Relaxed structures: CoCu2Al4

In CoCu2Al4, every Al atom was replaced by Ti or In. Each began in the structure of CoCu2Al4, and the atoms and the lattice relaxed within its symmetry.

CoCu2Al4 (R-3m), spin-polarized, relaxed in HSE06 (doubtful):
{"group": "R-3m", "cell": {"a": 2.784, "c": 43.406}, "sites": [["Al", "6c", 0, 0, 0.2128], ["Al", "6c", 0, 0, 0.3597], ["Co", "3b", 0, 0, 0.5], ["Cu", "6c", 0, 0, 0.0729]]}

CoCu2Ti4 (R-3m), unstable to distortion according to a learned potential, relaxed in r2SCAN:
{"group": "R-3m", "cell": {"a": 2.911, "c": 42.408}, "sites": [["Co", "3b", 0, 0, 0.5], ["Cu", "6c", 0, 0, 0.0761], ["Ti", "6c", 0, 0, 0.2087], ["Ti", "6c", 0, 0, 0.3593]]}

CoCu2Ti4 (R-3m), unstable to distortion according to a learned potential, relaxed in HSE06:
{"group": "R-3m", "cell": {"a": 2.927, "c": 42.432}, "sites": [["Co", "3b", 0, 0, 0.5], ["Cu", "6c", 0, 0, 0.0765], ["Ti", "6c", 0, 0, 0.2078], ["Ti", "6c", 0, 0, 0.359]]}

CoCu2In4 (R-3m), spin-polarized, unstable to distortion according to a learned potential, relaxed in r2SCAN (doubtful):
{"group": "R-3m", "cell": {"a": 3.154, "c": 45.156}, "sites": [["Co", "3b", 0, 0, 0.5], ["Cu", "6c", 0, 0, 0.0749], ["In", "6c", 0, 0, 0.2128], ["In", "6c", 0, 0, 0.3629]]}

CoCu2In4 (R-3m), spin-polarized, unstable to distortion according to a learned potential, relaxed in HSE06 (doubtful):
{"group": "R-3m", "cell": {"a": 3.185, "c": 45.821}, "sites": [["Co", "3b", 0, 0, 0.5], ["Cu", "6c", 0, 0, 0.0738], ["In", "6c", 0, 0, 0.2138], ["In", "6c", 0, 0, 0.362]]}

CoCu2Ti4 (R-3m), held on the lattice of CoCu2Al4, relaxed in PBEsol:
{"group": "R-3m", "cell": {"a": 2.753, "c": 42.512}, "sites": [["Co", "3b", 0, 0, 0.5], ["Cu", "6c", 0, 0, 0.075], ["Ti", "6c", 0, 0, 0.2098], ["Ti", "6c", 0, 0, 0.3588]]}

CoCu2Ti4 (R-3m), held on the lattice of CoCu2Al4, relaxed in r2SCAN:
{"group": "R-3m", "cell": {"a": 2.75, "c": 42.771}, "sites": [["Co", "3b", 0, 0, 0.5], ["Cu", "6c", 0, 0, 0.0751], ["Ti", "6c", 0, 0, 0.2097], ["Ti", "6c", 0, 0, 0.3589]]}

CoCu2Ti4 (R-3m), held on the lattice of CoCu2Al4, relaxed in HSE06:
{"group": "R-3m", "cell": {"a": 2.784, "c": 43.411}, "sites": [["Co", "3b", 0, 0, 0.5], ["Cu", "6c", 0, 0, 0.0761], ["Ti", "6c", 0, 0, 0.2081], ["Ti", "6c", 0, 0, 0.3586]]}
